Relaxed structures: K6ZnSe4

Hydrostatic pressure was applied to K6ZnSe4. The atoms and the lattice relaxed at each pressure.

K6ZnSe4 (P63mc), relaxed in r2SCAN (VASP):
{"group": "P6_3mc", "cell": {"a": 10.191, "c": 7.901}, "sites": [["K", "6c", 0.0521, 0.5261, 0.3659], ["K", "6c", 0.1477, 0.2953, 0.0462], ["Se", "2b", "1/3", "2/3", 0.0713], ["Se", "6c", 0.1969, 0.3938, 0.6506], ["Zn", "2b", "1/3", "2/3", 0.7502]]}

K6ZnSe4 (P63mc), at 0.5 GPa, relaxed in r2SCAN (VASP):
{"group": "P6_3mc", "cell": {"a": 10.132, "c": 7.819}, "sites": [["K", "6c", 0.0513, 0.5257, 0.3653], ["K", "6c", 0.1472, 0.2944, 0.0474], ["Se", "2b", "1/3", "2/3", 0.0727], ["Se", "6c", 0.1965, 0.3931, 0.6496], ["Zn", "2b", "1/3", "2/3", 0.7502]]}

K6ZnSe4 (P63mc), at 0.5 GPa, relaxed in PBE (VASP):
{"group": "P6_3mc", "cell": {"a": 10.212, "c": 7.929}, "sites": [["K", "6c", 0.054, 0.527, 0.3658], ["K", "6c", 0.147, 0.2941, 0.0452], ["Se", "2b", "1/3", "2/3", 0.073], ["Se", "6c", 0.196, 0.392, 0.6509], ["Zn", "2b", "1/3", "2/3", 0.7509]]}

K6ZnSe4 (P63mc), at 1 GPa, relaxed in r2SCAN (VASP):
{"group": "P6_3mc", "cell": {"a": 10.085, "c": 7.734}, "sites": [["K", "6c", 0.0502, 0.5251, 0.3648], ["K", "6c", 0.1469, 0.2938, 0.0491], ["Se", "2b", "1/3", "2/3", 0.0739], ["Se", "6c", 0.1962, 0.3925, 0.6483], ["Zn", "2b", "1/3", "2/3", 0.7492]]}

K6ZnSe4 (P63mc), at 1 GPa, relaxed in PBE (VASP):
{"group": "P6_3mc", "cell": {"a": 10.152, "c": 7.846}, "sites": [["K", "6c", 0.053, 0.5265, 0.3654], ["K", "6c", 0.1466, 0.2932, 0.0465], ["Se", "2b", "1/3", "2/3", 0.0742], ["Se", "6c", 0.1956, 0.3913, 0.6498], ["Zn", "2b", "1/3", "2/3", 0.7503]]}

K6ZnSe4 (P63mc), at 1.5 GPa, relaxed in r2SCAN (VASP):
{"group": "P6_3mc", "cell": {"a": 10.046, "c": 7.647}, "sites": [["K", "6c", 0.049, 0.5245, 0.3642], ["K", "6c", 0.1467, 0.2935, 0.0511], ["Se", "2b", "1/3", "2/3", 0.075], ["Se", "6c", 0.196, 0.392, 0.6469], ["Zn", "2b", "1/3", "2/3", 0.7479]]}

K6ZnSe4 (P63mc), at 1.5 GPa, relaxed in PBE (VASP):
{"group": "P6_3mc", "cell": {"a": 10.102, "c": 7.763}, "sites": [["K", "6c", 0.0519, 0.526, 0.3649], ["K", "6c", 0.1463, 0.2925, 0.0481], ["Se", "2b", "1/3", "2/3", 0.0753], ["Se", "6c", 0.1953, 0.3907, 0.6487], ["Zn", "2b", "1/3", "2/3", 0.7493]]}
